Relaxed structures: PtPdSi2

A uniaxial stress strained PtPdSi2 along [100]. Positive strain is tensile. Indices refer to the conventional cell of the ordered crystal (Pmn21). The atoms and the rest of the lattice relaxed, so that the only stress is the imposed one.

PtPdSi2 (Pmn21), -1% uniaxial strain along [100], relaxed in LDA (VASP):
{"group": "Pmn2_1", "cell": {"a": 3.492, "b": 5.559, "c": 5.982}, "sites": [["Pd", "2a", 0, 0.7532, 0.8084], ["Pt", "2a", 0, 0.2519, 0.6911], ["Si", "2a", 0, 0.4319, 0.079], ["Si", "2a", 0, 0.9267, 0.4214]]}

PtPdSi2 (Pmn21), -2% uniaxial strain along [100], relaxed in LDA (VASP):
{"group": "Pmn2_1", "cell": {"a": 3.457, "b": 5.576, "c": 6.007}, "sites": [["Pd", "2a", 0, 0.7534, 0.8083], ["Pt", "2a", 0, 0.252, 0.6911], ["Si", "2a", 0, 0.4319, 0.0773], ["Si", "2a", 0, 0.9267, 0.4232]]}

PtPdSi2 (Pmn21), -3% uniaxial strain along [100], relaxed in LDA (VASP):
{"group": "Pmn2_1", "cell": {"a": 3.421, "b": 5.597, "c": 6.031}, "sites": [["Pd", "2a", 0, 0.7534, 0.8081], ["Pt", "2a", 0, 0.252, 0.6912], ["Si", "2a", 0, 0.4319, 0.0756], ["Si", "2a", 0, 0.9269, 0.4251]]}

PtPdSi2 (Pmn21), -3% uniaxial strain along [100], other dimensions held, relaxed in LDA (VASP):
{"group": "Pmn2_1", "cell": {"a": 3.421, "b": 5.542, "c": 5.956}, "sites": [["Pd", "2a", 0, 0.755, 0.8093], ["Pt", "2a", 0, 0.2539, 0.6901], ["Si", "2a", 0, 0.4299, 0.0768], ["Si", "2a", 0, 0.9256, 0.4238]]}
